Relaxed structures: Ta3Sn

In Ta3Sn, one Sn atom in 8 was replaced by As, Pb or Bi. All runs used one cell of 32 atoms, in which the atoms and the lattice relaxed.

Ta3Sn (P4/mmm), relaxed in r2SCAN+rVV10:
{"group": "P4/mmm", "cell": {"a": 4.432, "c": 3.739}, "sites": [["Sn", "1c", 0.5, 0.5, 0], ["Ta", "1a", 0, 0, 0], ["Ta", "2e", 0, 0.5, 0.5]]}

Ta3Sn (P4/mmm), relaxed in HSE06:
{"group": "P4/mmm", "cell": {"a": 4.437, "c": 3.763}, "sites": [["Sn", "1c", 0.5, 0.5, 0], ["Ta", "1a", 0, 0, 0], ["Ta", "2e", 0, 0.5, 0.5]]}

Ta3Sn (P4/mmm), relaxed in HISS:
{"group": "P4/mmm", "cell": {"a": 4.412, "c": 3.782}, "sites": [["Sn", "1c", 0.5, 0.5, 0], ["Ta", "1a", 0, 0, 0], ["Ta", "2e", 0, 0.5, 0.5]]}

As substituting for Sn in Ta3Sn (P4/mmm), 1 in 8, relaxed in r2SCAN:
{"group": "I4/mmm", "cell": {"a": 8.835, "c": 15.059}, "sites": [["As", "2b", 0, 0, 0.5], ["Sn", "2a", 0, 0, 0], ["Sn", "4c", 0, 0.5, 0], ["Sn", "4d", 0, 0.5, 0.25], ["Sn", "4e", 0, 0, 0.2486], ["Ta", "8f", 0.25, 0.25, 0.25], ["Ta", "8h", 0.2499, 0.2499, 0.5], ["Ta", "16n", 0, 0.2452, 0.3776], ["Ta", "16n", 0, 0.2509, 0.1235]]}

As substituting for Sn in Ta3Sn (P4/mmm), 1 in 8, relaxed in PBEsol:
{"group": "I4/mmm", "cell": {"a": 8.829, "c": 14.79}, "sites": [["As", "2a", 0, 0, 0], ["Sn", "2b", 0, 0, 0.5], ["Sn", "4c", 0, 0.5, 0], ["Sn", "4d", 0, 0.5, 0.25], ["Sn", "4e", 0, 0, 0.2512], ["Ta", "8f", 0.25, 0.25, 0.25], ["Ta", "8h", 0.2496, 0.2496, 0.5], ["Ta", "16n", 0, 0.2448, 0.1221], ["Ta", "16n", 0, 0.2505, 0.3763]]}

As substituting for Sn in Ta3Sn (P4/mmm), 1 in 8, relaxed in r2SCAN+rVV10:
{"group": "I4/mmm", "cell": {"a": 8.804, "c": 15.02}, "sites": [["As", "2a", 0, 0, 0], ["Sn", "2b", 0, 0, 0.5], ["Sn", "4c", 0, 0.5, 0], ["Sn", "4d", 0, 0.5, 0.25], ["Sn", "4e", 0, 0, 0.2517], ["Ta", "8f", 0.25, 0.25, 0.25], ["Ta", "8h", 0.2497, 0.2497, 0], ["Ta", "16n", 0, 0.2451, 0.1225], ["Ta", "16n", 0, 0.251, 0.3765]]}

As substituting for Sn in Ta3Sn (P4/mmm), 1 in 8, relaxed in HSE06:
{"group": "I4/mmm", "cell": {"a": 8.791, "c": 15.199}, "sites": [["As", "2b", 0, 0, 0.5], ["Sn", "2a", 0, 0, 0], ["Sn", "4c", 0, 0.5, 0], ["Sn", "4d", 0, 0.5, 0.25], ["Sn", "4e", 0, 0, 0.2479], ["Ta", "8f", 0.25, 0.25, 0.25], ["Ta", "8h", 0.2488, 0.2488, 0.5], ["Ta", "16n", 0, 0.2448, 0.3777], ["Ta", "16n", 0, 0.2516, 0.1226]]}

Pb substituting for Sn in Ta3Sn (P4/mmm), 1 in 8, relaxed in r2SCAN:
{"group": "I4/mmm", "cell": {"a": 8.893, "c": 15.047}, "sites": [["Pb", "2b", 0, 0, 0.5], ["Sn", "2a", 0, 0, 0], ["Sn", "4c", 0, 0.5, 0], ["Sn", "4d", 0, 0.5, 0.25], ["Sn", "4e", 0, 0, 0.251], ["Ta", "8f", 0.25, 0.25, 0.25], ["Ta", "8h", 0.249, 0.249, 0], ["Ta", "16n", 0, 0.2495, 0.1254], ["Ta", "16n", 0, 0.252, 0.3743]]}

Pb substituting for Sn in Ta3Sn (P4/mmm), 1 in 8, relaxed in PBEsol:
{"group": "I4/mmm", "cell": {"a": 8.885, "c": 14.787}, "sites": [["Pb", "2b", 0, 0, 0.5], ["Sn", "2a", 0, 0, 0], ["Sn", "4c", 0, 0.5, 0], ["Sn", "4d", 0, 0.5, 0.25], ["Sn", "4e", 0, 0, 0.2507], ["Ta", "8f", 0.25, 0.25, 0.25], ["Ta", "8h", 0.2491, 0.2491, 0], ["Ta", "16n", 0, 0.2498, 0.1253], ["Ta", "16n", 0, 0.2519, 0.3743]]}

Pb substituting for Sn in Ta3Sn (P4/mmm), 1 in 8, relaxed in r2SCAN+rVV10:
{"group": "I4/mmm", "cell": {"a": 8.869, "c": 14.985}, "sites": [["Pb", "2b", 0, 0, 0.5], ["Sn", "2a", 0, 0, 0], ["Sn", "4c", 0, 0.5, 0], ["Sn", "4d", 0, 0.5, 0.25], ["Sn", "4e", 0, 0, 0.2511], ["Ta", "8f", 0.25, 0.25, 0.25], ["Ta", "8h", 0.249, 0.249, 0], ["Ta", "16n", 0, 0.2495, 0.1254], ["Ta", "16n", 0, 0.2521, 0.3744]]}

Pb substituting for Sn in Ta3Sn (P4/mmm), 1 in 8, relaxed in HSE06:
{"group": "I4/mmm", "cell": {"a": 8.871, "c": 15.108}, "sites": [["Pb", "2b", 0, 0, 0.5], ["Sn", "2a", 0, 0, 0], ["Sn", "4c", 0, 0.5, 0], ["Sn", "4d", 0, 0.5, 0.25], ["Sn", "4e", 0, 0, 0.2521], ["Ta", "8f", 0.25, 0.25, 0.25], ["Ta", "8h", 0.2485, 0.2485, 0], ["Ta", "16n", 0, 0.2487, 0.1258], ["Ta", "16n", 0, 0.2531, 0.3747]]}

Bi substituting for Sn in Ta3Sn (P4/mmm), 1 in 8, relaxed in r2SCAN:
{"group": "I4/mmm", "cell": {"a": 8.86, "c": 15.189}, "sites": [["Bi", "2a", 0, 0, 0], ["Sn", "2b", 0, 0, 0.5], ["Sn", "4c", 0, 0.5, 0], ["Sn", "4d", 0, 0.5, 0.25], ["Sn", "4e", 0, 0, 0.2493], ["Ta", "8f", 0.25, 0.25, 0.25], ["Ta", "8h", 0.2486, 0.2486, 0.5], ["Ta", "16n", 0, 0.25, 0.3749], ["Ta", "16n", 0, 0.2523, 0.126]]}

Bi substituting for Sn in Ta3Sn (P4/mmm), 1 in 8, relaxed in PBEsol:
{"group": "I4/mmm", "cell": {"a": 8.85, "c": 14.934}, "sites": [["Bi", "2b", 0, 0, 0.5], ["Sn", "2a", 0, 0, 0], ["Sn", "4c", 0, 0.5, 0], ["Sn", "4d", 0, 0.5, 0.25], ["Sn", "4e", 0, 0, 0.2507], ["Ta", "8f", 0.25, 0.25, 0.25], ["Ta", "8h", 0.2485, 0.2485, 0], ["Ta", "16n", 0, 0.25, 0.1251], ["Ta", "16n", 0, 0.2523, 0.3741]]}

Bi substituting for Sn in Ta3Sn (P4/mmm), 1 in 8, relaxed in r2SCAN+rVV10:
{"group": "I4/mmm", "cell": {"a": 8.832, "c": 15.143}, "sites": [["Bi", "2b", 0, 0, 0.5], ["Sn", "2a", 0, 0, 0], ["Sn", "4c", 0, 0.5, 0], ["Sn", "4d", 0, 0.5, 0.25], ["Sn", "4e", 0, 0, 0.2507], ["Ta", "8f", 0.25, 0.25, 0.25], ["Ta", "8h", 0.2487, 0.2487, 0], ["Ta", "16n", 0, 0.2499, 0.1251], ["Ta", "16n", 0, 0.2523, 0.374]]}

Bi substituting for Sn in Ta3Sn (P4/mmm), 1 in 8, relaxed in HSE06:
{"group": "I4/mmm", "cell": {"a": 8.85, "c": 15.207}, "sites": [["Bi", "2a", 0, 0, 0], ["Sn", "2b", 0, 0, 0.5], ["Sn", "4c", 0, 0.5, 0], ["Sn", "4d", 0, 0.5, 0.25], ["Sn", "4e", 0, 0, 0.2493], ["Ta", "8f", 0.25, 0.25, 0.25], ["Ta", "8h", 0.2488, 0.2488, 0.5], ["Ta", "16n", 0, 0.2501, 0.3749], ["Ta", "16n", 0, 0.2524, 0.1261]]}

Bi substituting for Sn in Ta3Sn (P4/mmm), 1 in 8, relaxed in HISS:
{"group": "I4/mmm", "cell": {"a": 8.784, "c": 15.344}, "sites": [["Bi", "2b", 0, 0, 0.5], ["Sn", "2a", 0, 0, 0], ["Sn", "4c", 0, 0.5, 0], ["Sn", "4d", 0, 0.5, 0.25], ["Sn", "4e", 0, 0, 0.2511], ["Ta", "8f", 0.25, 0.25, 0.25], ["Ta", "8h", 0.2487, 0.2487, 0], ["Ta", "16n", 0, 0.2499, 0.1253], ["Ta", "16n", 0, 0.2528, 0.3739]]}
